Crystal record: CsNaHgF6 (P3m1)

This crystal was modelled from CsRbHgF6 (P3m1) by replacing Rb by Na.

Method
The geometry is from r2SCAN (our DFT code, 500 eV cutoff) under symmetry constraints. Single-point runs followed with mTASK (VASP). Values from the hybrid HSE06 (our DFT code) and the machine-learned potential PET-MAD-S 1.6 follow a separate relaxation.

Computing times, on virtual CPUs of a shared AMD EPYC server
Method | k-points | One run
r2SCAN (our DFT code) | 7×7×7 | 61 s on 1 CPU
r2SCAN+rVV10 (VASP) | 7×7×7 | not given
mTASK (VASP) | 7×7×7 | not given
HSE06 (our DFT code) | 7×7×7 | 58 s on 8 CPUs
PET-MAD-S 1.6 | n/a | under 1 s on 1 CPU
One run is the wall time to compute the 9-atom cell from scratch, at fixed geometry with those k-points, plus any analysis of its bands, orbitals and charges, which differs between methods.

An atom moved by 0.9 Å as the cell relaxed, so its bonds may not be those that it was built with. A machine-learned potential finds that this structure, once disturbed, distorts and gains at least 37 meV per atom. Relaxed with PBEsol (VASP) in place of PBEsol (our DFT code), this cell has proportions that differ by 3%, so its geometry is uncertain. HSE06 tends to make a metal's bands too wide and its moments too large, so a GGA is often nearer to measurement. mTASK is a more strongly nonlocal form of the meta-GGA TASK, made for the gaps of low-dimensional materials. The density of states is a broadened average over interpolated bands, and can be 20% or more from the value at the Fermi level itself. A review of the runs doubts the density of states, as the average over energy may be far from the value at the Fermi level itself, and can even change the other way.

Properties
Method | Formation energy (eV/atom) | Volume per atom (Å³) | Density of states at E_F (states/eV per atom) | Highest phonon at Γ (cm⁻¹)
r2SCAN | −1.861 | 19.02 | 0.91 | 464
HSE06 | −1.625 | 20.46 | 0.80 | 471
PET-MAD-S 1.6 | −1.897 | 19.02 | n/a | 469
mTASK | n/a | n/a | 0.99 | n/a

It has no band gap in r2SCAN, and the states at the Fermi level are mainly F p and Hg d. It has none in HSE06 either. In VASP, PBEsol gives a volume per atom of 18.69 Å³ (while in our DFT code it gives 19.09 Å³). Local-orbital LDA in the program SIESTA has no result, as it relaxes the crystal to another structure.

Stability
At 0 K, r2SCAN finds it unstable, with imaginary vibration at the zone centre (down to 86i cm⁻¹).

Structure
The crystal is trigonal, P3m1 (No. 156), with a = 5.992 Å, c = 5.505 Å. Its sites are F 3d (0.0091, 0.5045, 0.875), 3d (0.3257, 0.1628, 0.480); Na 1b (1/3, 2/3, 0.600); Cs 1a (0, 0, 0.022); Hg 1c (2/3, 1/3, 0.675).